Relaxed structures from a DFT study of interstitial B in GeTe (R3m)

They can include metastable forms and reference structures, such as a clean host or a free molecule. Learned potentials proposed many of the starting structures, and made any amorphous part.

A periodic cell (BGe50Te50, charge -3), relaxed in r2SCAN+rVV10:
101
Lattice="10.4285 -6.0209 -7.205 0 12.0418 -7.205 10.4285 6.0209 7.205" pbc="T T T"
Ge 10.449 6.024 -14.362
Ge 8.506 7.272 -10.901
Ge 10.502 3.559 -10.775
Ge 12.548 7.181 -10.836
Te 10.518 -1.125 -9.356
Te 12.569 2.398 -9.32
Te 8.391 2.485 -9.302
Te 6.3 6.109 -9.305
Te 10.449 6.085 -9.295
Te 14.617 6.074 -9.329
Te 4.194 9.734 -9.297
Te 8.349 9.72 -9.29
Te 12.508 9.678 -9.299
Te 16.726 9.681 -9.299
Ge 8.429 4.793 -7.283
Ge 6.317 8.395 -7.279
Ge 10.489 8.401 -7.278
Ge 12.591 4.77 -7.162
Ge 16.652 4.767 -7.157
Ge 14.624 8.368 -7.21
Ge 8.375 12.049 -7.155
Ge 12.525 12.006 -7.174
Ge 16.72 12.007 -7.173
Ge 8.391 -2.501 -7.149
Ge 10.489 1.133 -7.129
Ge 4.201 12.026 -7.134
Te 6.319 3.681 -5.845
Te 4.184 7.338 -5.802
Te 8.409 7.334 -5.774
Te 8.357 0.058 -5.717
Te 10.469 3.699 -5.708
Te 12.532 7.312 -5.728
Te 16.703 7.315 -5.727
Te 2.098 10.914 -5.709
Te 6.289 10.91 -5.706
Te 10.433 10.914 -5.71
Te 14.618 10.911 -5.703
Te 18.806 10.912 -5.713
Te 10.416 -3.558 -5.613
Te 14.617 3.723 -5.635
Te 12.448 0.043 -5.539
Ge 4.2 2.221 -3.877
Ge 1.915 6.051 -3.927
Ge 6.479 6.05 -3.919
Ge 10.482 -1.279 -3.657
Ge 14.624 5.888 -3.683
Ge 10.311 13.297 -3.701
Ge 14.621 -1.319 -3.564
Ge 6.292 -1.208 -3.561
Ge 12.532 2.301 -3.62
Ge 16.711 2.295 -3.627
Ge 8.345 2.388 -3.621
Ge 10.434 5.946 -3.591
Ge 18.812 5.946 -3.586
Ge 4.2 9.545 -3.598
Ge 8.323 9.583 -3.561
Ge 6.268 13.202 -3.63
Ge 12.53 9.624 -3.541
Ge 16.72 9.622 -3.544
Ge 14.626 13.185 -3.539
Te 4.189 4.834 -2.964
Te 2.176 1.355 -2.151
Te 6.214 1.359 -2.158
Te 8.293 4.892 -2.151
Te 14.617 1.211 -2.134
Te 10.412 1.274 -2.12
Te 18.821 1.27 -2.12
Te 12.517 4.871 -2.133
Te 16.721 4.87 -2.13
Te 6.247 8.423 -2.108
Te 10.425 8.504 -2.092
Te 14.62 8.517 -2.101
Te 8.359 12.108 -2.093
Te 12.509 12.129 -2.105
Te 10.457 15.744 -2.085
B 4.19 4.805 -0.837
Ge 14.622 3.516 -0.06
Ge 2.537 3.774 -0.114
Ge 5.845 3.772 -0.122
Ge 4.199 6.707 -0.056
Ge 12.513 7.123 -0.071
Ge 16.733 7.117 -0.082
Ge 10.39 10.815 -0.086
Ge 14.623 10.823 -0.142
Ge 8.325 14.424 -0.072
Ge 12.498 14.42 -0.079
Ge 10.429 3.517 0.055
Ge 8.329 7.155 0.085
Te 14.619 5.952 1.352
Te 12.488 9.703 1.356
Te 10.402 13.357 1.428
Te 12.546 2.467 1.488
Te 16.691 2.472 1.489
Te 10.456 6.079 1.499
Te 8.342 9.719 1.495
Te 8.395 2.465 1.586
Te 4.192 2.404 1.705
Te 6.367 6.059 1.668
Ge 8.333 4.742 3.552
Ge 12.532 4.81 3.646
Ge 10.476 8.4 3.594

A periodic cell (BGe50Te50, charge -2, atomic moments summing to 0.6 μB), relaxed in r2SCAN+rVV10:
101
Lattice="10.4285 -6.0209 -7.205 0 12.0418 -7.205 10.4285 6.0209 7.205" pbc="T T T"
Ge 10.489 3.57 -10.884
Ge 8.37 7.216 -10.754
Ge 12.523 7.17 -10.772
Te 8.398 2.499 -9.39
Te 10.457 -1.142 -9.329
Te 12.528 2.473 -9.341
Te 6.274 6.08 -9.316
Te 10.43 6.073 -9.314
Te 14.614 6.073 -9.306
Te 12.541 9.676 -9.323
Te 16.686 9.679 -9.324
Te 8.382 9.674 -9.228
Te 4.185 9.648 -9.136
Ge 10.309 8.459 -7.31
Ge 10.428 1.122 -7.205
Ge 8.313 4.748 -7.175
Ge 12.528 4.794 -7.154
Ge 16.715 4.791 -7.156
Ge 6.259 8.368 -7.238
Ge 14.622 8.358 -7.15
Ge 4.188 11.9 -7.178
Ge 8.344 11.955 -7.237
Ge 12.526 12.025 -7.163
Ge 16.715 12.024 -7.163
Te 8.298 0.058 -5.763
Te 10.405 -3.557 -5.723
Te 12.519 0.051 -5.742
Te 6.23 3.581 -5.724
Te 10.416 3.67 -5.709
Te 14.615 3.688 -5.711
Te 4.182 7.255 -5.735
Te 8.346 7.274 -5.717
Te 12.506 7.298 -5.715
Te 16.725 7.297 -5.715
Te 2.074 10.866 -5.703
Te 6.291 10.869 -5.702
Te 10.452 10.909 -5.693
Te 14.614 10.925 -5.698
Te 18.774 10.908 -5.692
Ge 14.618 -1.337 -3.664
Ge 5.877 -0.986 -3.7
Ge 12.508 2.311 -3.667
Ge 16.73 2.312 -3.676
Ge 10.392 5.981 -3.694
Ge 14.618 5.994 -3.75
Ge 18.843 5.982 -3.691
Ge 8.314 9.591 -3.681
Ge 12.5 9.584 -3.684
Ge 16.732 9.584 -3.681
Ge 4.192 1.942 -3.619
Ge 6.225 5.945 -3.579
Ge 2.155 5.955 -3.578
Ge 4.191 9.555 -3.613
Ge 6.286 13.19 -3.566
Ge 10.442 13.235 -3.556
Ge 10.415 -1.318 -3.545
Ge 8.337 2.335 -3.534
Ge 14.621 13.22 -3.544
Te 14.615 1.156 -2.249
Te 12.485 4.881 -2.243
Te 16.742 4.88 -2.243
Te 10.396 8.518 -2.187
Te 14.606 8.52 -2.206
Te 10.448 1.241 -2.119
Te 18.778 1.244 -2.126
Te 4.185 4.906 -2.051
Te 8.341 4.878 -2.123
Te 6.269 8.494 -2.138
Te 8.37 12.093 -2.112
Te 12.522 12.104 -2.115
Te 10.413 15.698 -2.025
Te 6.339 1.246 -1.942
Te 2.03 1.251 -1.949
Ge 12.323 7.242 -0.323
Ge 16.914 7.234 -0.318
Ge 14.623 3.359 -0.204
Ge 4.191 7.1 -0.086
Ge 8.498 14.479 -0.103
Ge 2.097 3.522 0.018
Ge 6.281 3.521 0.014
Ge 10.466 3.566 -0.016
Ge 18.772 3.574 -0.022
Ge 8.383 7.14 0
Ge 14.618 10.736 -0.01
Ge 10.498 10.767 0.027
Ge 12.547 14.389 -0.038
Ge 10.466 17.979 -0.033
Te 14.611 6.04 0.639
Te 10.501 6.08 1.439
Te 4.186 2.417 1.476
Te 8.388 2.46 1.482
Te 12.576 2.534 1.474
Te 16.659 2.538 1.47
Te 6.279 6.071 1.461
Te 12.569 9.603 1.481
Te 8.385 9.687 1.495
Te 10.45 13.296 1.487
B 14.616 6.051 2.76
Ge 12.931 5.039 3.516
Ge 8.391 4.708 3.655
Ge 10.467 8.358 3.659

A periodic cell (BGe50Te50, atomic moments summing to 0.6 μB), relaxed in r2SCAN+rVV10:
101
Lattice="10.4285 -6.0209 -7.205 0 12.0418 -7.205 10.4285 6.0209 7.205" pbc="T T T"
Ge 10.447 3.541 -10.826
Ge 8.352 7.199 -10.78
Ge 12.568 7.152 -10.796
Te 8.338 2.477 -9.352
Te 12.54 2.456 -9.371
Te 10.458 -1.149 -9.326
Te 14.637 5.999 -9.335
Te 6.258 6.094 -9.329
Te 10.454 6.074 -9.329
Te 4.153 9.705 -9.335
Te 8.362 9.705 -9.337
Te 12.527 9.681 -9.346
Te 16.686 9.664 -9.331
Ge 8.382 4.744 -7.269
Ge 6.264 8.396 -7.33
Ge 10.475 8.38 -7.29
Ge 8.356 -2.461 -7.169
Ge 12.515 -2.421 -7.164
Ge 10.467 1.104 -7.171
Ge 12.522 4.757 -7.175
Ge 14.644 8.353 -7.205
Ge 16.694 11.965 -7.224
Te 6.257 3.604 -5.848
Te 4.132 7.305 -5.83
Te 8.384 7.302 -5.833
Te 2.045 10.919 -5.8
Te 6.255 10.919 -5.799
Te 10.47 10.921 -5.801
Te 10.434 -3.559 -5.718
Te 12.493 0.047 -5.668
Te 8.338 0.053 -5.724
Te 10.427 3.657 -5.739
Te 12.519 7.277 -5.744
Te 16.687 7.296 -5.682
Te 14.607 10.893 -5.746
Te 18.767 10.893 -5.745
Te 14.553 3.681 -5.568
Ge 8.589 9.646 -3.874
Ge 3.935 9.651 -3.878
Ge 10.535 -1.198 -3.694
Ge 6.262 5.717 -3.742
Ge 16.691 9.539 -3.683
Ge 6.263 -1.28 -3.577
Ge 14.617 -1.271 -3.607
Ge 12.51 2.332 -3.604
Ge 16.689 2.292 -3.56
Ge 4.169 2.391 -3.574
Ge 8.355 2.389 -3.574
Ge 2.095 5.974 -3.634
Ge 10.43 5.979 -3.634
Ge 14.597 5.956 -3.56
Ge 18.788 5.957 -3.56
Ge 12.509 9.564 -3.622
Ge 6.265 13.14 -3.625
Ge 10.391 13.172 -3.588
Ge 14.603 13.223 -3.574
Te 6.256 8.456 -2.93
Te 10.402 8.479 -2.165
Te 14.578 1.245 -2.102
Te 18.792 1.245 -2.101
Te 2.1 1.269 -2.109
Te 6.257 1.284 -2.11
Te 10.414 1.27 -2.109
Te 16.689 4.846 -2.118
Te 4.193 4.934 -2.115
Te 8.322 4.938 -2.117
Te 12.483 4.874 -2.121
Te 14.605 8.497 -2.146
Te 8.305 12.019 -2.129
Te 12.492 12.096 -2.127
Te 10.417 15.7 -2.137
B 6.257 8.473 -0.807
Ge 4.164 -0.049 -0.061
Ge 8.361 -0.048 -0.062
Ge 12.575 -0.038 -0.054
Ge 14.577 10.764 -0.063
Ge 12.483 14.4 -0.084
Ge 6.264 3.545 0.007
Ge 10.44 3.604 0.045
Ge 14.598 3.563 0.037
Ge 12.483 7.123 0.039
Ge 16.692 7.083 -0.048
Ge 4.563 7.417 0.019
Ge 7.957 7.42 0.007
Ge 10.431 10.777 0.038
Ge 8.314 14.371 0.003
Ge 6.267 10.47 0.069
Te 4.172 2.47 1.475
Te 8.342 2.467 1.478
Te 12.508 2.46 1.488
Te 16.686 2.462 1.491
Te 10.45 6.066 1.54
Te 14.604 6.073 1.481
Te 12.52 9.675 1.471
Te 10.424 13.3 1.464
Te 6.259 6.028 1.648
Te 8.391 9.702 1.639
Ge 12.419 4.822 3.512
Ge 8.343 4.751 3.599
Ge 10.445 8.345 3.6
Ge 10.376 5.986 7.149

A periodic cell (BGe50Te50, charge +2, atomic moments summing to 0.5 μB), relaxed in r2SCAN+rVV10:
101
Lattice="10.4285 -6.0209 -7.205 0 12.0418 -7.205 10.4285 6.0209 7.205" pbc="T T T"
Ge 10.421 3.405 -11.02
Ge 8.212 7.15 -11.008
Ge 12.63 7.15 -10.995
Te 10.411 6.274 -9.48
Te 10.414 -1.157 -9.392
Te 8.347 2.473 -9.435
Te 12.486 2.47 -9.438
Te 6.216 6.073 -9.431
Te 14.617 6.073 -9.426
Te 8.498 9.619 -9.427
Te 12.329 9.612 -9.423
Te 4.165 9.691 -9.405
Te 16.661 9.687 -9.397
B 10.4 8.455 -8.77
Ge 10.422 1.158 -7.313
Ge 8.35 4.766 -7.313
Ge 12.489 4.764 -7.314
Ge 6.247 8.399 -7.282
Ge 14.588 8.4 -7.28
Ge 10.404 8.441 -6.709
Te 10.416 -3.521 -5.811
Te 8.351 0.071 -5.812
Te 12.482 0.068 -5.809
Te 6.264 3.677 -5.811
Te 10.414 3.681 -5.827
Te 14.566 3.68 -5.811
Te 4.177 7.285 -5.793
Te 16.65 7.287 -5.793
Te 2.089 10.91 -5.793
Te 6.255 10.888 -5.798
Te 14.574 10.889 -5.796
Te 18.743 10.914 -5.793
Te 8.263 7.271 -5.656
Te 12.546 7.271 -5.664
Te 10.413 10.953 -5.738
Ge 6.123 -1.216 -3.776
Ge 14.684 -1.234 -3.756
Ge 10.421 -1.141 -3.814
Ge 4.17 2.357 -3.653
Ge 8.334 2.369 -3.677
Ge 12.508 2.368 -3.678
Ge 16.673 2.354 -3.65
Ge 2.086 5.93 -3.66
Ge 18.756 5.931 -3.663
Ge 4.179 9.571 -3.681
Ge 16.666 9.57 -3.681
Ge 6.284 13.182 -3.669
Ge 14.561 13.181 -3.673
Ge 10.423 5.941 -3.647
Ge 6.244 5.953 -3.625
Ge 14.602 5.956 -3.629
Ge 8.314 9.563 -3.584
Ge 12.526 9.562 -3.585
Ge 10.424 13.255 -3.546
Te 6.255 1.244 -2.204
Te 14.573 1.241 -2.203
Te 2.081 1.252 -2.191
Te 10.414 1.287 -2.217
Te 18.749 1.255 -2.186
Te 4.158 4.861 -2.163
Te 8.323 4.867 -2.163
Te 12.508 4.866 -2.167
Te 16.675 4.862 -2.165
Te 6.225 8.467 -2.145
Te 10.416 8.46 -2.121
Te 14.607 8.468 -2.148
Te 8.327 12.111 -2.135
Te 12.506 12.112 -2.134
Te 10.416 15.736 -2.14
Ge 4.184 -0.064 -0.081
Ge 8.323 -0.067 -0.097
Ge 12.519 -0.072 -0.101
Ge 16.656 -0.065 -0.081
Ge 6.275 3.543 -0.074
Ge 10.42 3.537 -0.058
Ge 14.566 3.534 -0.076
Ge 2.094 3.569 -0.076
Ge 18.755 3.57 -0.076
Ge 4.171 7.176 -0.067
Ge 16.672 7.175 -0.07
Ge 10.419 10.702 -0.055
Ge 6.246 10.776 -0.056
Ge 14.595 10.772 -0.061
Ge 8.336 7.144 -0.029
Ge 12.484 7.147 -0.03
Ge 8.324 14.378 -0.039
Ge 12.517 14.379 -0.041
Te 8.338 2.438 1.408
Te 12.49 2.431 1.407
Te 4.164 2.46 1.416
Te 16.667 2.46 1.409
Te 10.411 6.055 1.442
Te 8.324 9.665 1.432
Te 12.505 9.662 1.427
Te 10.416 13.286 1.449
Te 6.201 6.049 1.461
Te 14.627 6.045 1.456
Ge 10.42 8.356 3.546
Ge 8.341 4.759 3.566
Ge 12.495 4.759 3.56
Ge 10.423 6.006 7.171

A periodic cell (BGe50Te50, charge +3), relaxed in r2SCAN+rVV10:
101
Lattice="10.4285 -6.0209 -7.205 0 12.0418 -7.205 10.4285 6.0209 7.205" pbc="T T T"
Ge 10.427 3.371 -11.043
Ge 8.23 7.16 -10.981
Ge 12.622 7.161 -10.982
Te 10.427 -1.197 -9.375
Te 8.359 2.416 -9.421
Te 12.496 2.416 -9.42
Te 6.228 6.013 -9.413
Te 14.627 6.015 -9.413
Te 10.427 6.235 -9.421
Te 8.51 9.541 -9.419
Te 12.345 9.54 -9.417
Te 4.171 9.662 -9.416
Te 16.684 9.66 -9.417
B 10.428 8.435 -8.767
Ge 10.426 1.231 -7.271
Ge 8.366 4.822 -7.27
Ge 12.488 4.823 -7.27
Ge 6.258 8.463 -7.274
Ge 14.597 8.463 -7.272
Ge 6.277 1.234 -7.237
Ge 14.577 1.234 -7.236
Ge 2.11 8.43 -7.229
Ge 18.744 8.43 -7.229
Ge 10.426 8.447 -6.71
Te 10.426 -3.594 -5.791
Te 8.366 0.01 -5.785
Te 12.488 0.012 -5.786
Te 6.275 3.64 -5.784
Te 10.428 3.637 -5.782
Te 14.58 3.639 -5.785
Te 4.191 7.238 -5.783
Te 16.665 7.238 -5.783
Te 6.267 10.843 -5.784
Te 14.588 10.843 -5.784
Te 2.095 10.87 -5.78
Te 18.76 10.87 -5.779
Te 8.295 7.213 -5.697
Te 12.558 7.216 -5.696
Te 10.427 10.906 -5.699
Ge 6.051 -1.086 -3.815
Ge 10.427 -1.075 -3.758
Ge 14.804 -1.086 -3.817
Ge 8.334 2.423 -3.658
Ge 12.517 2.423 -3.657
Ge 4.183 9.63 -3.66
Ge 16.67 9.63 -3.661
Ge 6.272 13.254 -3.657
Ge 14.583 13.256 -3.658
Ge 4.151 2.431 -3.632
Ge 16.701 2.428 -3.632
Ge 2.091 6.005 -3.628
Ge 6.234 6.011 -3.576
Ge 10.427 5.981 -3.584
Ge 14.62 6.01 -3.578
Ge 18.762 6.004 -3.627
Ge 8.309 9.664 -3.571
Ge 12.542 9.664 -3.571
Ge 10.428 13.301 -3.573
Te 2.084 1.217 -2.171
Te 6.243 1.198 -2.211
Te 10.427 1.244 -2.201
Te 14.61 1.197 -2.211
Te 18.77 1.216 -2.171
Te 4.162 4.819 -2.154
Te 16.692 4.818 -2.154
Te 10.428 15.686 -2.151
Te 8.331 4.806 -2.143
Te 12.524 4.806 -2.144
Te 6.236 8.432 -2.14
Te 10.426 8.437 -2.111
Te 14.617 8.432 -2.143
Te 8.338 12.077 -2.134
Te 12.519 12.078 -2.134
Ge 4.189 -0.001 -0.063
Ge 8.325 -0.01 -0.071
Ge 12.53 -0.01 -0.07
Ge 16.666 -0.002 -0.063
Ge 2.071 3.611 -0.042
Ge 6.273 3.592 -0.027
Ge 10.427 3.608 -0.029
Ge 14.582 3.592 -0.028
Ge 18.782 3.61 -0.044
Ge 8.391 7.257 -0.035
Ge 12.462 7.256 -0.035
Ge 6.249 10.843 -0.036
Ge 10.427 10.755 -0.045
Ge 14.605 10.843 -0.035
Te 4.161 2.397 1.422
Te 8.346 2.394 1.426
Te 12.509 2.393 1.425
Te 16.694 2.397 1.422
Te 6.233 6.018 1.446
Te 10.427 6.029 1.441
Te 14.621 6.02 1.445
Te 8.344 9.635 1.438
Te 12.512 9.635 1.438
Te 10.428 13.261 1.448
Ge 8.367 4.836 3.571
Ge 12.486 4.837 3.57
Ge 10.428 8.438 3.578
Ge 10.427 6.052 7.167

A periodic cell (BGe50Te50, atomic moments summing to 0.6 μB), relaxed in r2SCAN+rVV10:
101
Lattice="10.4285 -6.0209 -7.205 0 12.0418 -7.205 10.4285 6.0209 7.205" pbc="T T T"
Ge 10.453 3.6 -10.788
Ge 8.33 7.238 -10.778
Ge 12.547 7.21 -10.793
Te 10.449 -1.196 -9.344
Te 8.355 2.413 -9.347
Te 12.574 2.407 -9.347
Te 6.259 6.015 -9.348
Te 10.453 6.014 -9.332
Te 14.633 5.964 -9.348
Te 4.166 9.64 -9.345
Te 8.355 9.64 -9.343
Te 12.516 9.621 -9.345
Te 16.69 9.605 -9.341
Ge 8.358 4.789 -7.264
Ge 6.262 8.417 -7.331
Ge 10.457 8.426 -7.258
Ge 8.351 -2.409 -7.186
Ge 12.503 -2.367 -7.178
Ge 10.457 1.17 -7.176
Ge 12.511 4.821 -7.18
Ge 14.65 8.432 -7.171
Ge 18.726 8.433 -7.17
Ge 16.687 12.037 -7.186
Te 6.261 3.554 -5.816
Te 4.158 7.209 -5.827
Te 8.365 7.208 -5.826
Te 2.047 10.864 -5.812
Te 6.26 10.858 -5.824
Te 10.474 10.864 -5.814
Te 10.432 -3.615 -5.74
Te 8.345 -0.004 -5.74
Te 12.498 -0.015 -5.685
Te 10.431 3.605 -5.743
Te 12.525 7.23 -5.745
Te 16.689 7.259 -5.68
Te 14.602 10.845 -5.739
Te 18.775 10.847 -5.738
Te 14.549 3.643 -5.565
Ge 6.258 5.778 -3.821
Ge 3.957 9.749 -3.814
Ge 8.566 9.752 -3.816
Ge 10.51 -1.156 -3.679
Ge 16.691 9.536 -3.688
Ge 6.26 -1.216 -3.572
Ge 14.599 -1.213 -3.582
Ge 4.169 2.447 -3.58
Ge 8.35 2.446 -3.581
Ge 12.517 2.402 -3.59
Ge 16.689 2.409 -3.558
Ge 2.102 6.035 -3.629
Ge 10.418 6.034 -3.63
Ge 14.609 6.024 -3.59
Ge 18.77 6.026 -3.59
Ge 12.496 9.62 -3.586
Ge 6.259 13.209 -3.634
Ge 10.403 13.23 -3.587
Ge 14.617 13.258 -3.574
Te 6.263 8.418 -2.917
Te 2.093 1.209 -2.139
Te 6.261 1.228 -2.128
Te 10.426 1.209 -2.138
Te 14.597 1.197 -2.115
Te 18.779 1.197 -2.114
Te 12.501 4.825 -2.141
Te 16.691 4.824 -2.117
Te 4.202 4.872 -2.142
Te 8.319 4.872 -2.145
Te 10.378 8.428 -2.146
Te 14.597 8.434 -2.145
Te 8.318 11.989 -2.144
Te 12.499 12.033 -2.126
Te 10.433 15.644 -2.141
B 6.261 8.413 -0.791
Ge 4.168 0.026 -0.055
Ge 8.352 0.027 -0.055
Ge 14.59 10.809 -0.058
Ge 12.492 14.447 -0.054
Ge 12.571 0.034 -0.045
Ge 20.806 0.033 -0.045
Ge 6.261 3.6 0.023
Ge 14.595 3.614 0.018
Ge 10.444 3.656 0.027
Ge 12.49 7.192 0.028
Ge 16.688 7.163 -0.046
Ge 6.259 10.413 0.034
Ge 10.436 10.841 0.024
Ge 4.534 7.422 0.068
Ge 7.988 7.422 0.068
Te 4.17 2.412 1.461
Te 8.352 2.411 1.463
Te 12.517 2.406 1.463
Te 16.687 2.407 1.485
Te 10.449 6.007 1.519
Te 14.604 6.019 1.464
Te 12.517 9.625 1.462
Te 10.424 13.253 1.458
Te 6.261 5.954 1.649
Te 8.401 9.664 1.64
Ge 12.439 4.865 3.524
Ge 8.347 4.81 3.622
Ge 10.429 8.423 3.616

A periodic cell (BGe50Te50, charge -1, atomic moments summing to 1.2 μB), relaxed in r2SCAN+rVV10:
101
Lattice="10.4285 -6.0209 -7.205 0 12.0418 -7.205 10.4285 6.0209 7.205" pbc="T T T"
Ge 10.487 3.644 -10.862
Ge 12.516 7.225 -10.799
Ge 8.376 7.27 -10.778
Te 10.447 -1.197 -9.35
Te 8.411 2.439 -9.422
Te 12.526 2.419 -9.346
Te 6.278 6.026 -9.346
Te 10.447 6.015 -9.344
Te 14.611 6.018 -9.336
Te 8.392 9.613 -9.284
Te 12.531 9.625 -9.348
Te 16.692 9.624 -9.348
Te 4.182 9.569 -9.183
Ge 6.475 1.314 -7.436
Ge 10.35 8.482 -7.304
Ge 10.422 1.188 -7.197
Ge 8.327 4.807 -7.2
Ge 12.543 4.83 -7.174
Ge 16.681 4.83 -7.174
Ge 2.097 8.424 -7.209
Ge 6.266 8.425 -7.211
Ge 14.61 8.421 -7.175
Ge 4.181 12.036 -7.185
Te 10.423 -3.606 -5.751
Te 8.303 0.001 -5.755
Te 12.52 0 -5.752
Te 6.244 3.555 -5.755
Te 10.424 3.604 -5.737
Te 14.612 3.603 -5.741
Te 4.184 7.192 -5.75
Te 8.35 7.218 -5.749
Te 12.517 7.232 -5.742
Te 16.706 7.232 -5.741
Te 2.092 10.833 -5.735
Te 6.271 10.834 -5.736
Te 10.444 10.843 -5.745
Te 18.778 10.841 -5.746
Te 14.613 10.858 -5.734
Ge 14.614 6.003 -3.752
Ge 14.612 -1.268 -3.659
Ge 12.518 2.373 -3.671
Ge 16.708 2.376 -3.672
Ge 10.415 6.017 -3.666
Ge 18.809 6.019 -3.666
Ge 8.308 9.662 -3.657
Ge 12.517 9.658 -3.664
Ge 16.71 9.658 -3.663
Ge 10.415 -1.244 -3.577
Ge 5.9 -0.988 -3.604
Ge 4.183 1.98 -3.612
Ge 8.355 2.409 -3.579
Ge 2.145 6.027 -3.575
Ge 6.225 6.027 -3.576
Ge 4.183 9.627 -3.598
Ge 6.275 13.244 -3.595
Ge 10.418 13.289 -3.573
Ge 14.611 13.251 -3.576
Te 14.615 1.131 -2.223
Te 12.508 4.796 -2.236
Te 16.716 4.798 -2.236
Te 14.615 8.448 -2.232
Te 10.388 8.459 -2.218
Te 10.445 1.192 -2.146
Te 18.778 1.192 -2.147
Te 8.349 4.823 -2.145
Te 4.186 4.861 -2.076
Te 6.27 8.439 -2.141
Te 8.35 12.035 -2.14
Te 12.517 12.045 -2.143
Te 10.408 15.635 -2.078
Te 2.039 1.238 -1.981
Te 6.329 1.24 -1.98
Ge 14.609 3.376 -0.23
Ge 12.326 7.331 -0.234
Ge 4.185 7.114 -0.106
Ge 8.446 14.502 -0.098
Ge 0.01 -0.004 -0.008
Ge 8.352 -0.003 -0.008
Ge 12.518 0.031 0.013
Ge 16.705 0.03 0.011
Ge 2.099 3.609 -0.007
Ge 6.265 3.611 -0.008
Ge 10.459 3.625 -0.031
Ge 18.767 3.624 -0.03
Ge 8.377 7.206 0.01
Ge 10.472 10.822 0.008
Ge 14.612 10.797 -0.037
Te 14.615 6.014 0.659
Te 12.559 9.571 1.45
Te 4.184 2.411 1.467
Te 8.372 2.418 1.454
Te 12.557 2.456 1.455
Te 16.668 2.457 1.452
Te 6.275 6.022 1.455
Te 10.499 6.021 1.453
Te 8.373 9.623 1.47
Te 10.444 13.235 1.457
B 14.612 6.023 2.796
Ge 8.382 4.774 3.629
Ge 12.896 5.033 3.598
Ge 10.439 8.43 3.627

A periodic cell (BGe50Te50, charge -3), relaxed in r2SCAN+rVV10:
101
Lattice="10.4285 -6.0209 -7.205 0 12.0418 -7.205 10.4285 6.0209 7.205" pbc="T T T"
Ge 8.49 7.302 -10.912
Ge 10.486 3.618 -10.771
Ge 12.552 7.244 -10.834
Te 10.52 -1.183 -9.336
Te 12.563 2.35 -9.336
Te 8.379 2.415 -9.304
Te 6.297 6.044 -9.306
Te 10.456 6.025 -9.319
Te 14.618 6.006 -9.336
Te 12.534 9.642 -9.328
Te 16.706 9.642 -9.326
Te 4.195 9.662 -9.304
Te 8.363 9.652 -9.32
Ge 8.404 4.836 -7.267
Ge 6.311 8.472 -7.262
Ge 10.495 8.461 -7.259
Ge 10.418 -5.972 -7.151
Ge 8.386 -2.451 -7.152
Ge 12.585 4.828 -7.156
Ge 16.655 4.83 -7.156
Ge 14.617 8.427 -7.189
Ge 12.524 12.047 -7.187
Ge 16.713 12.051 -7.186
Ge 10.477 1.199 -7.13
Ge 4.197 12.087 -7.124
Te 6.312 3.604 -5.831
Te 4.194 7.273 -5.827
Te 8.437 7.279 -5.792
Te 8.357 -0.01 -5.717
Te 10.46 3.642 -5.714
Te 12.537 7.25 -5.719
Te 16.701 7.255 -5.719
Te 10.459 10.844 -5.719
Te 14.619 10.848 -5.719
Te 18.773 10.842 -5.718
Te 2.088 10.855 -5.712
Te 6.302 10.858 -5.708
Te 10.412 -3.625 -5.641
Te 12.473 0.044 -5.551
Te 14.621 3.673 -5.642
Ge 4.194 2.206 -3.861
Ge 1.922 6.131 -3.861
Ge 6.459 6.127 -3.864
Ge 14.624 5.891 -3.699
Ge 10.33 13.321 -3.701
Ge 6.295 -1.165 -3.564
Ge 10.472 -1.192 -3.636
Ge 14.617 -1.205 -3.575
Ge 8.34 2.432 -3.61
Ge 12.542 2.388 -3.64
Ge 16.698 2.387 -3.636
Ge 10.435 6.006 -3.568
Ge 18.805 6.006 -3.564
Ge 4.194 9.6 -3.604
Ge 8.332 9.636 -3.567
Ge 6.259 13.262 -3.625
Ge 12.547 9.653 -3.537
Ge 16.697 9.655 -3.536
Ge 14.624 13.244 -3.534
Te 4.191 4.818 -2.975
Te 10.43 1.223 -2.14
Te 14.62 1.208 -2.129
Te 18.81 1.223 -2.137
Te 2.155 1.276 -2.129
Te 6.236 1.278 -2.13
Te 8.292 4.836 -2.137
Te 12.529 4.824 -2.121
Te 16.714 4.824 -2.114
Te 6.252 8.364 -2.134
Te 10.438 8.436 -2.098
Te 14.623 8.431 -2.102
Te 8.359 12.047 -2.112
Te 12.524 12.061 -2.101
Te 10.451 15.672 -2.113
B 4.194 4.822 -0.838
Ge 14.621 3.564 -0.054
Ge 2.515 3.85 -0.115
Ge 5.872 3.851 -0.115
Ge 4.194 6.762 -0.112
Ge 12.531 7.181 -0.067
Ge 16.719 7.184 -0.068
Ge 14.629 10.84 -0.149
Ge 10.409 10.86 -0.061
Ge 8.316 14.482 -0.051
Ge 12.503 14.491 -0.059
Ge 10.424 3.572 0.05
Ge 8.391 0.055 0.052
Ge 8.337 7.219 0.079
Te 14.626 5.938 1.405
Te 12.509 9.627 1.372
Te 10.379 13.302 1.413
Te 12.546 2.408 1.486
Te 16.695 2.408 1.492
Te 10.462 6.01 1.49
Te 8.354 9.665 1.491
Te 8.405 2.397 1.57
Te 4.194 2.351 1.661
Te 6.342 6.065 1.659
Ge 8.338 4.826 3.576
Ge 12.521 4.855 3.642
Ge 10.477 8.456 3.6
